Relaxed structures: Mg3ZnO4

Biaxial strain was applied to Mg3ZnO4 in the (001) plane. Positive strain is tensile. Indices refer to the conventional cell of the ordered crystal (Pmm2). On the hexagonal axes of the simpler crystal in which Mg and Zn aren't told apart, (001) is of the type {10-10}. The atoms and the rest of the lattice relaxed, so that the only stress is the imposed one.

Mg3ZnO4 (Pmm2), relaxed in WC (SIESTA):
{"group": "Pmm2", "cell": {"a": 3.511, "b": 4.252, "c": 6.057}, "sites": [["Mg", "1a", 0, 0, 0.6684], ["Mg", "1b", 0, 0.5, 0.3314], ["Mg", "1d", 0.5, 0.5, 0.8346], ["O", "1a", 0, 0, 0.3345], ["O", "1b", 0, 0.5, 0.6671], ["O", "1c", 0.5, 0, 0.8314], ["O", "1d", 0.5, 0.5, 0.167], ["Zn", "1c", 0.5, 0, 0.1656]]}

Mg3ZnO4 (Pmm2), -1.5% biaxial strain in the (001) plane, relaxed in r2SCAN (VASP):
{"group": "Pmm2", "cell": {"a": 3.427, "b": 4.156, "c": 6.123}, "sites": [["Mg", "1a", 0, 0, 0.6659], ["Mg", "1b", 0, 0.5, 0.3349], ["Mg", "1d", 0.5, 0.5, 0.8359], ["O", "1a", 0, 0, 0.3399], ["O", "1b", 0, 0.5, 0.6647], ["O", "1c", 0.5, 0, 0.8322], ["O", "1d", 0.5, 0.5, 0.1636], ["Zn", "1c", 0.5, 0, 0.1629]]}

Mg3ZnO4 (Pmm2), -1.5% biaxial strain in the (001) plane, relaxed in PBEsol (VASP):
{"group": "Pmm2", "cell": {"a": 3.439, "b": 4.168, "c": 6.132}, "sites": [["Mg", "1a", 0, 0, 0.6662], ["Mg", "1b", 0, 0.5, 0.3342], ["Mg", "1d", 0.5, 0.5, 0.8364], ["O", "1a", 0, 0, 0.3388], ["O", "1b", 0, 0.5, 0.6646], ["O", "1c", 0.5, 0, 0.8329], ["O", "1d", 0.5, 0.5, 0.1639], ["Zn", "1c", 0.5, 0, 0.163]]}

Mg3ZnO4 (Pmm2), -1.5% biaxial strain in the (001) plane, relaxed in WC (SIESTA):
{"group": "Pmm2", "cell": {"a": 3.459, "b": 4.188, "c": 6.166}, "sites": [["Mg", "1a", 0, 0, 0.6661], ["Mg", "1b", 0, 0.5, 0.3338], ["Mg", "1d", 0.5, 0.5, 0.8368], ["O", "1a", 0, 0, 0.3377], ["O", "1b", 0, 0.5, 0.6644], ["O", "1c", 0.5, 0, 0.8339], ["O", "1d", 0.5, 0.5, 0.1641], ["Zn", "1c", 0.5, 0, 0.1632]]}

Mg3ZnO4 (Pmm2), +1.5% biaxial strain in the (001) plane, relaxed in r2SCAN (VASP):
{"group": "Pmm2", "cell": {"a": 3.531, "b": 4.283, "c": 5.911}, "sites": [["Mg", "1a", 0, 0, 0.6703], ["Mg", "1b", 0, 0.5, 0.3303], ["Mg", "1d", 0.5, 0.5, 0.8318], ["O", "1a", 0, 0, 0.3331], ["O", "1b", 0, 0.5, 0.6702], ["O", "1c", 0.5, 0, 0.8268], ["O", "1d", 0.5, 0.5, 0.1696], ["Zn", "1c", 0.5, 0, 0.1679]]}

Mg3ZnO4 (Pmm2), +1.5% biaxial strain in the (001) plane, relaxed in PBEsol (VASP):
{"group": "Pmm2", "cell": {"a": 3.544, "b": 4.294, "c": 5.917}, "sites": [["Mg", "1a", 0, 0, 0.6707], ["Mg", "1b", 0, 0.5, 0.3296], ["Mg", "1d", 0.5, 0.5, 0.8322], ["O", "1a", 0, 0, 0.332], ["O", "1b", 0, 0.5, 0.6704], ["O", "1c", 0.5, 0, 0.8274], ["O", "1d", 0.5, 0.5, 0.17], ["Zn", "1c", 0.5, 0, 0.1677]]}

Mg3ZnO4 (Pmm2), +1.5% biaxial strain in the (001) plane, relaxed in WC (SIESTA):
{"group": "Pmm2", "cell": {"a": 3.564, "b": 4.315, "c": 5.949}, "sites": [["Mg", "1a", 0, 0, 0.6707], ["Mg", "1b", 0, 0.5, 0.3292], ["Mg", "1d", 0.5, 0.5, 0.8324], ["O", "1a", 0, 0, 0.331], ["O", "1b", 0, 0.5, 0.6703], ["O", "1c", 0.5, 0, 0.8284], ["O", "1d", 0.5, 0.5, 0.1702], ["Zn", "1c", 0.5, 0, 0.1678]]}

Mg3ZnO4 (Pmm2), +3% biaxial strain in the (001) plane, relaxed in r2SCAN (VASP):
{"group": "Pmm2", "cell": {"a": 3.584, "b": 4.346, "c": 5.809}, "sites": [["Mg", "1a", 0, 0, 0.6728], ["Mg", "1b", 0, 0.5, 0.328], ["Mg", "1d", 0.5, 0.5, 0.8296], ["O", "1a", 0, 0, 0.3297], ["O", "1b", 0, 0.5, 0.6734], ["O", "1c", 0.5, 0, 0.8238], ["O", "1d", 0.5, 0.5, 0.1728], ["Zn", "1c", 0.5, 0, 0.1699]]}

Mg3ZnO4 (Pmm2), +3% biaxial strain in the (001) plane, relaxed in PBEsol (VASP):
{"group": "Pmm2", "cell": {"a": 3.596, "b": 4.358, "c": 5.809}, "sites": [["Mg", "1a", 0, 0, 0.6732], ["Mg", "1b", 0, 0.5, 0.3272], ["Mg", "1d", 0.5, 0.5, 0.8297], ["O", "1a", 0, 0, 0.3284], ["O", "1b", 0, 0.5, 0.6737], ["O", "1c", 0.5, 0, 0.8242], ["O", "1d", 0.5, 0.5, 0.1735], ["Zn", "1c", 0.5, 0, 0.1701]]}

Mg3ZnO4 (Pmm2), +3% biaxial strain in the (001) plane, relaxed in WC (SIESTA):
{"group": "Pmm2", "cell": {"a": 3.617, "b": 4.379, "c": 5.835}, "sites": [["Mg", "1a", 0, 0, 0.6733], ["Mg", "1b", 0, 0.5, 0.3264], ["Mg", "1d", 0.5, 0.5, 0.8297], ["O", "1a", 0, 0, 0.3275], ["O", "1b", 0, 0.5, 0.6736], ["O", "1c", 0.5, 0, 0.8253], ["O", "1d", 0.5, 0.5, 0.1737], ["Zn", "1c", 0.5, 0, 0.1706]]}

Mg3ZnO4 (Pmm2), +3% biaxial strain in the (001) plane, other dimensions held, relaxed in r2SCAN (VASP):
{"group": "Pmm2", "cell": {"a": 3.584, "b": 4.346, "c": 6.02}, "sites": [["Mg", "1a", 0, 0, 0.6699], ["Mg", "1b", 0, 0.5, 0.3308], ["Mg", "1d", 0.5, 0.5, 0.8327], ["O", "1a", 0, 0, 0.3332], ["O", "1b", 0, 0.5, 0.6701], ["O", "1c", 0.5, 0, 0.8276], ["O", "1d", 0.5, 0.5, 0.1692], ["Zn", "1c", 0.5, 0, 0.1665]]}

Mg3ZnO4 (Pmm2), +3% biaxial strain in the (001) plane, other dimensions held, relaxed in PBEsol (VASP):
{"group": "Pmm2", "cell": {"a": 3.596, "b": 4.358, "c": 6.025}, "sites": [["Mg", "1a", 0, 0, 0.6703], ["Mg", "1b", 0, 0.5, 0.3297], ["Mg", "1d", 0.5, 0.5, 0.8329], ["O", "1a", 0, 0, 0.332], ["O", "1b", 0, 0.5, 0.6699], ["O", "1c", 0.5, 0, 0.8285], ["O", "1d", 0.5, 0.5, 0.1696], ["Zn", "1c", 0.5, 0, 0.1671]]}

Mg3ZnO4 (Pmm2), +3% biaxial strain in the (001) plane, other dimensions held, relaxed in WC (SIESTA):
{"group": "Pmm2", "cell": {"a": 3.617, "b": 4.379, "c": 6.058}, "sites": [["Mg", "1a", 0, 0, 0.6703], ["Mg", "1b", 0, 0.5, 0.329], ["Mg", "1d", 0.5, 0.5, 0.8332], ["O", "1a", 0, 0, 0.3308], ["O", "1b", 0, 0.5, 0.6697], ["O", "1c", 0.5, 0, 0.8298], ["O", "1d", 0.5, 0.5, 0.1698], ["Zn", "1c", 0.5, 0, 0.1674]]}
